Crystal record: HfPd4Ga3 (R-3m)

This crystal was built from HfPd4Al3 (R-3m) by replacing Al by Ga.

Method
Structure relaxed by r2SCAN in the program VASP. Relaxed separately: PBEsol (VASP) and the machine-learned potential PET-OMAD-S.

Computing times, on virtual CPUs of a shared Intel Xeon server
Method | k-points | One run
r2SCAN (VASP) | 9×9×9 | 4.3 min on 2 CPUs
PBEsol (VASP) | 9×9×9 | 2.9 min on 1 CPU
PET-OMAD-S | n/a | under 1 s on 1 CPU
One run is the wall time to compute the 8-atom cell from scratch, at fixed geometry with those k-points, plus any analysis of its bands, orbitals and charges, which differs between methods.

A machine-learned potential finds that this structure, once disturbed, distorts and gains at least 9 meV per atom. Optical values are for the mean permittivity over polarisations, from direct transitions, broadened by 0.1 eV or more, and lack excitons, local fields and phonons. They have a k-mesh of their own (14×14×14), which can leave them a few per cent off. Free electrons have Gaussian fillings of 0.2 eV here, and an assumed damping of 0.1 eV. In tests on known metals, the reflectance of orange or red light was typically 5 points off, but up to 30 in coloured ones such as copper and gold. In tests on known crystals, the index and extinction at 193 nm were typically 0.1 off, and at times 0.6. The density of states is a broadened average over interpolated bands, and can be 20% or more from the value at the Fermi level itself.

Structure
The crystal is trigonal (R-3m). Its primitive cell in JSON:
{"lattice_angstrom": [[-4.4376, 0.0, 0.0], [-2.2188, -3.8431, 0.0], [2.2188, 1.281, 7.24]], "species": ["Ga", "Ga", "Ga", "Pd", "Pd", "Pd", "Pd", "Hf"], "fractional": [[0.5, 0.5, 0.5], [0.2559, 0.2559, 0.7678], [0.7441, 0.7441, 0.2322], [0.1284, 0.1284, 0.3852], [0.8716, 0.8716, 0.6148], [0.3849, 0.3849, 0.1548], [0.6151, 0.6151, 0.8452], [0.0, 0.0, 0.0]]}

Properties
Property | r2SCAN | PBEsol | PET-OMAD-S
Formation energy (eV/atom) | −0.638 | −0.655 | −0.666
Volume per atom (Å³) | 15.43 | 15.18 | 15.19
Reflectance at 589 nm (%) | 49.6 | 52.5 | n/a
Refractive index at 589 nm | 2.73 | 2.81 | n/a
Extinction coefficient at 193 nm | 2.00 | 2.19 | n/a
Bulk modulus (GPa) | n/a | n/a | 147
Density of states at E_F (states/eV per atom) | 0.48 | 0.50 | n/a
Highest phonon at Γ (cm⁻¹) | n/a | 226 | 224

It has no band gap in r2SCAN.

Stability
At 0 K, PBEsol finds no imaginary vibration at the zone centre, though PET-OMAD-S finds it unstable, with imaginary vibration in a supercell of 32 atoms (down to 29i cm⁻¹).